Relaxed structures: Pb3Sn3SeTe5

One point defect at a time was put into Pb3Sn3SeTe5: Sn vacancy (next to 1 Se and 5 Te); Pb vacancy (next to 2 Se and 4 Te). The perfect cell has 24 atoms. Its lattice was held, and the atoms relaxed.

Pb3Sn3SeTe5 (P2/m), relaxed in SOGGA11 (VASP):
{"group": "P2/m", "cell": {"a": 7.705, "b": 4.433, "c": 10.926, "beta": 90.14}, "sites": [["Pb", "1a", 0, 0, 0], ["Pb", "2m", 0.344, 0, 0.3442], ["Se", "1h", 0.5, 0.5, 0.5], ["Sn", "1e", 0.5, 0.5, 0], ["Sn", "2n", 0.1759, 0.5, 0.6618], ["Te", "1c", 0, 0, 0.5], ["Te", "2m", 0.3336, 0, 0.8337], ["Te", "2n", 0.1663, 0.5, 0.1748]]}

Pb3Sn3SeTe5 (P2/m), relaxed in LDA (CP2K):
{"group": "P2/m", "cell": {"a": 7.656, "b": 4.407, "c": 10.832, "beta": 90.21}, "sites": [["Pb", "1a", 0, 0, 0], ["Pb", "2m", 0.3431, 0, 0.3437], ["Se", "1h", 0.5, 0.5, 0.5], ["Sn", "1e", 0.5, 0.5, 0], ["Sn", "2n", 0.1752, 0.5, 0.6621], ["Te", "1c", 0, 0, 0.5], ["Te", "2m", 0.3336, 0, 0.8334], ["Te", "2n", 0.1668, 0.5, 0.174]]}

A neutral Sn vacancy (next to 1 Se and 5 Te) in Pb3Sn3SeTe5 (P2/m), 24-atom cell, relaxed in r2SCAN (our DFT code):
23
Lattice="0 -9.037 0 7.8437 -4.5185 -0.0095 -0.0293 4.5185 11.0915" pbc="T T T"
Te 5.231 -9.091 1.909
Te 5.231 -4.464 1.909
Te 1.317 -2.259 1.924
Te 1.263 -6.778 1.979
Sn 6.614 -11.296 3.563
Pb 2.681 -9.017 3.784
Pb 2.681 -4.538 3.784
Sn 6.556 -6.778 3.871
Se 4.186 -6.778 5.362
Te 7.797 -8.962 5.58
Te 7.797 -4.594 5.58
Se 3.716 -2.259 5.714
Sn 1.401 -2.259 7.224
Pb 5.103 -8.996 7.251
Pb 5.103 -4.56 7.251
Te 6.421 -2.259 9.192
Te 6.358 -6.778 9.285
Te 2.6 -4.5 9.323
Te 2.6 -0.018 9.323
Sn 3.952 -2.259 10.874
Pb 7.79 -4.479 11.025
Pb 7.79 -0.039 11.025
Sn 3.866 2.259 11.071

A neutral Sn vacancy (next to 1 Se and 5 Te) in Pb3Sn3SeTe5 (P2/m), 24-atom cell, relaxed in PBEsol (our DFT code):
23
Lattice="0 -8.9003 0 7.7387 -4.4502 -0.0077 -0.0265 4.4502 10.9503" pbc="T T T"
Sn 3.858 -2.225 0.002
Te 5.14 -8.925 1.85
Te 5.14 -4.426 1.85
Te 1.264 -6.675 1.929
Te 1.308 -2.225 1.888
Sn 6.502 -11.125 3.587
Pb 2.645 -8.888 3.772
Sn 6.439 -6.675 3.804
Pb 2.645 -4.462 3.772
Se 4.077 -6.675 5.324
Te 7.691 -8.863 5.497
Te 7.691 -4.487 5.497
Se 3.735 -2.225 5.582
Pb 5.041 -8.871 7.18
Pb 5.041 -4.48 7.18
Sn 1.377 -2.225 7.202
Te 6.352 -6.675 9.102
Te 6.351 -2.225 9.06
Te 2.543 -4.427 9.158
Te 2.543 -0.023 9.158
Sn 3.891 -2.225 10.761
Pb 7.696 -4.424 10.92
Pb 7.696 -0.026 10.92

A neutral Sn vacancy (next to 1 Se and 5 Te) in Pb3Sn3SeTe5 (P2/m), 24-atom cell, relaxed in LDA (CP2K):
23
Lattice="0 -8.8131 0 7.6563 -4.4066 -0.0088 -0.0279 4.4066 10.8317" pbc="T T T"
Sn 3.831 -2.203 0.015
Te 5.089 -8.816 1.843
Te 5.089 -4.403 1.843
Te 1.25 -6.61 1.909
Te 1.286 -2.203 1.887
Sn 6.408 -11.016 3.534
Pb 2.608 -8.8 3.706
Pb 2.608 -4.42 3.706
Sn 6.376 -6.61 3.812
Se 4.013 -6.61 5.301
Te 7.617 -8.802 5.464
Te 7.617 -4.417 5.464
Se 3.714 -2.203 5.51
Pb 4.982 -8.78 7.084
Pb 4.982 -4.44 7.084
Sn 1.369 -2.203 7.106
Te 6.291 -6.61 9.011
Te 6.299 -2.203 8.952
Te 2.509 -4.405 9.052
Te 2.509 -0.002 9.052
Sn 3.841 -2.203 10.61
Pb 7.611 -4.377 10.786
Pb 7.611 -0.03 10.786

A neutral Pb vacancy (next to 2 Se and 4 Te) in Pb3Sn3SeTe5 (P2/m), 24-atom cell, relaxed in r2SCAN (our DFT code):
23
Lattice="0 -9.037 0 7.8437 -4.5185 -0.0095 -0.0293 4.5185 11.0915" pbc="T T T"
Pb 7.803 -4.519 0.004
Te 5.224 -9.037 1.913
Te 5.177 -4.519 1.923
Te 1.246 -6.818 1.985
Te 1.246 -2.219 1.985
Sn 6.67 -11.256 3.583
Sn 6.67 -6.818 3.583
Pb 2.719 -9.037 3.822
Pb 2.573 -4.519 3.96
Te 7.821 -4.519 5.622
Te 7.708 -9.037 5.686
Se 3.692 -6.693 5.674
Se 3.692 -2.344 5.674
Sn 1.481 -6.745 7.188
Sn 1.481 -2.292 7.188
Pb 5.12 -4.519 7.283
Te 6.415 -6.79 9.231
Te 6.415 -2.247 9.231
Te 2.652 0 9.225
Te 2.576 -4.519 9.319
Sn 4.042 -6.835 10.909
Sn 4.042 -2.202 10.909
Pb -0.01 0 10.899

A neutral Pb vacancy (next to 2 Se and 4 Te) in Pb3Sn3SeTe5 (P2/m), 24-atom cell, relaxed in PBEsol (our DFT code):
23
Lattice="0 -8.9003 0 7.7387 -4.4502 -0.0077 -0.0265 4.4502 10.9503" pbc="T T T"
Pb 7.687 -4.45 0.032
Te 5.147 -8.9 1.836
Te 1.245 -6.689 1.928
Te 5.077 -4.45 1.905
Te 1.245 -2.211 1.928
Sn 6.563 -11.083 3.594
Sn 6.563 -6.717 3.594
Pb 2.683 -8.9 3.771
Pb 2.52 -4.45 3.927
Te 7.698 -4.45 5.516
Te 7.559 -8.9 5.633
Se 3.695 -6.616 5.573
Se 3.695 -2.284 5.573
Sn 1.473 -6.659 7.147
Sn 1.473 -2.241 7.147
Pb 5.054 -4.45 7.206
Te 6.345 -6.715 9.066
Te 6.345 -2.185 9.066
Te 2.631 0 9.061
Te 2.518 -4.45 9.184
Pb -0.002 0 10.736
Sn 3.99 -6.717 10.827
Sn 3.99 -2.183 10.827

A neutral Pb vacancy (next to 2 Se and 4 Te) in Pb3Sn3SeTe5 (P2/m), 24-atom cell, relaxed in SOGGA11 (VASP):
23
Lattice="0 -8.8662 0 7.705 -4.4331 -0.0042 -0.0215 4.4331 10.9263" pbc="T T T"
Pb 7.666 -4.433 0.012
Te 5.168 -8.866 1.774
Te 1.278 -6.665 1.9
Te 5.089 -4.433 1.868
Te 1.278 -2.201 1.9
Sn 6.346 -6.672 3.702
Sn 6.346 -2.194 3.702
Pb 2.692 -8.866 3.764
Pb 2.549 -4.433 3.862
Se 3.814 -6.606 5.477
Se 3.814 -2.26 5.477
Te -0.005 0 5.458
Te 7.574 -8.866 5.569
Sn 1.353 -6.641 7.218
Pb 5.044 -4.433 7.174
Sn 1.353 -2.225 7.218
Te 6.401 -6.664 9.022
Te 6.401 -2.203 9.022
Te 2.668 0 8.999
Te 2.545 -4.433 9.128
Pb 0.056 0 10.78
Sn 3.853 -2.188 10.899
Sn 3.853 2.188 10.899

A neutral Pb vacancy (next to 2 Se and 4 Te) in Pb3Sn3SeTe5 (P2/m), 24-atom cell, relaxed in LDA (CP2K):
23
Lattice="0 -8.8131 0 7.6563 -4.4066 -0.0088 -0.0279 4.4066 10.8317" pbc="T T T"
Pb 7.616 -4.407 0.051
Te 5.083 -8.813 1.836
Te 1.232 -6.62 1.91
Te 5.018 -4.407 1.898
Te 1.232 -2.193 1.91
Sn 6.486 -10.979 3.552
Sn 6.486 -6.647 3.552
Pb 2.632 -8.813 3.685
Pb 2.495 -4.407 3.901
Se 3.67 -6.535 5.497
Te 7.609 -4.407 5.47
Se 3.67 -2.278 5.497
Te 7.476 -8.813 5.585
Sn 1.473 -6.59 7.052
Pb 5.003 -4.407 7.121
Sn 1.473 -2.223 7.052
Te 6.284 -6.65 8.971
Te 6.284 -2.163 8.971
Te 2.583 0 8.98
Te 2.487 -4.407 9.099
Pb -0.019 0 10.596
Sn 3.946 -6.649 10.706
Sn 3.946 -2.164 10.706
